Orthorhombic MgIr2Si2 from first principles

MgIr2Si2 was built from MgIr2Sn2 (P-3m1) by relaxing it anew from a structure of space group Pmmn, then replacing Sn by Si.

We optimised the atoms and lattice with plane-wave r2SCAN in our DFT code, keeping the symmetry. For comparison we relaxed it with the machine-learned potential PET-MAD-S 1.6.

Computing times, on virtual CPUs of a shared AMD EPYC server
Method | k-points | One run
r2SCAN (our DFT code) | 8×8×4 | 70 s on 1 CPU
r2SCAN (VASP) | 8×8×4 | not given
MS1 (VASP) | 8×8×4 | not given
r2SCAN+rVV10+SOC (our DFT code) | 8×8×4 | 87 s on 2 CPUs
HSE06 (our DFT code) | 8×8×4 | 66 s on 6 CPUs
PET-MAD-S 1.6 | n/a | under 1 s on 1 CPU
One run is the wall time to compute the 10-atom cell from scratch, at fixed geometry with those k-points, plus any analysis of its bands, orbitals and charges, which differs between methods.

A machine-learned potential finds that this structure, once disturbed, distorts and gains at least 124 meV per atom. The density of states is a broadened average over interpolated bands, and can be 20% or more from the value at the Fermi level itself.

The crystal is orthorhombic (Pmmn). Its primitive cell in fractional coordinates:
a, b, c = 3.855, 4.231, 9.4 Å; α, β, γ = 90°, 90°, 90°
Mg 0 0 0.1948
Mg 0.5 0.5 0.8052
Si 0 0 0.4899
Si 0.5 0.5 0.5101
Si 0 0 0.8446
Si 0.5 0.5 0.1554
Ir 0 0.5 0.0061
Ir 0.5 0 0.9939
Ir 0 0.5 0.3585
Ir 0.5 0 0.6415

At 0 K, PBEsol in our DFT code finds almost no stiffness against one strain.

Formation energy (eV/atom): r2SCAN gives −0.592, PET-MAD-S 1.6 gives −0.595
Volume per atom (Å³): r2SCAN gives 15.33, PET-MAD-S 1.6 gives 15.36
Density of states at E_F (states/eV per atom): r2SCAN gives 0.28

It has no band gap in r2SCAN. It has none in HSE06 either.